Crystal record: DyCoSi3 (I4mm)

DyCoSi3 was derived from DyIrSi3 (I4mm) by replacing Ir by Co.

We optimised the atoms and lattice with plane-wave PBEsol in our DFT code, keeping the symmetry. We then ran the hybrid HSE06 (our DFT code) and LDA+U (VASP; U = 6 eV on Dy f) on the result. For comparison we relaxed it with the machine-learned potential MACE-MPA-0.

Computing times, on virtual CPUs of a shared AMD EPYC server
Method | k-points | One run
PBEsol (our DFT code) | 9×9×9 | 2.4 min on 1 CPU
LDA+U (VASP) | 9×9×9 | not given
r2SCAN (VASP) | 9×9×9 | not given
HSE06 (our DFT code) | 7×7×7 | 11 min on 4 CPUs
HSE12s (our DFT code) | 7×7×7 | 15 min on 4 CPUs
MACE-MPA-0 | n/a | under 1 s on 1 CPU
PBEsol+DMFT (w2dynamics) | 12×12×12 | not given
One run is the wall time to compute the 5-atom cell from scratch, at fixed geometry with those k-points, plus any analysis of its bands, orbitals and charges, which differs between methods. DMFT's k-points and times are for primitive cells, which can have fewer atoms, and one run covers its bands and all the iterations of its loop.

PBEsol: Without U the 4f levels lie too near the Fermi level. HSE06: An open 4f shell can settle in one of several states, which need not be the lowest. LDA+U: An open 4f shell can settle in one of several states. HSE06 tends to make a metal's bands too wide and its moments too large, so a GGA is often nearer to measurement. The density of states is a broadened average over interpolated bands, and can be 20% or more from the value at the Fermi level itself. The spins were started parallel, and another order may lie lower.

The crystal is tetragonal, I4mm (No. 107), with a = 3.988 Å, c = 9.513 Å. Its sites are Si 2a (0, 0, 0.427), 4b (0, 1/2, 0.259); Dy 2a (0, 0, 0.002); Co 2a (0, 0, 0.657).

At 0 K, MACE-MPA-0 finds no imaginary vibration in a supercell of 40 atoms.

Property | Method and value
Formation energy (eV/atom) | PBEsol gives −0.774, MACE-MPA-0 gives −0.671
Spin moment per atom (μB) | PBEsol gives 0.92, HSE06 gives 0.91, LDA+U gives 0.99
Volume per atom (Å³) | PBEsol gives 15.13, MACE-MPA-0 gives 15.75
Bulk modulus (GPa) | MACE-MPA-0 gives 125
Density of states at E_F (states/eV per atom) | PBEsol gives 1.63, HSE06 gives 0.83, LDA+U gives 0.33

It has no band gap in PBEsol, and the states at the Fermi level are mainly Dy f. It has none in HSE06 or HSE12s either. Dynamical mean-field theory (PBEsol+DMFT in w2dynamics; U = 7.3 eV and J = 0.88 eV on Co d; no 4f states) describes the paramagnet at 600 K. Such results depend on U and J. The paramagnet is a Fermi liquid. It has a mass enhancement of 1.1 and no large unscreened d moment.